Relaxed structures: ZrWTaC3

In ZrWTaC3, every Ta atom was replaced by V, Nb or Hf. Each began in the structure of ZrWTaC3, and the atoms and the lattice relaxed within its symmetry.

ZrWHfC3 (P3m1), held on the lattice of ZrWTaC3, relaxed in PBEsol (VASP):
{"group": "P3m1", "cell": {"a": 3.165, "c": 7.748}, "sites": [["C", "1a", 0, 0, 0.5118], ["C", "1b", "1/3", "2/3", 0.8178], ["C", "1c", "2/3", "1/3", 0.1703], ["Hf", "1b", "1/3", "2/3", 0.3399], ["W", "1c", "2/3", "1/3", 0.6666], ["Zr", "1a", 0, 0, 0.9936]]}
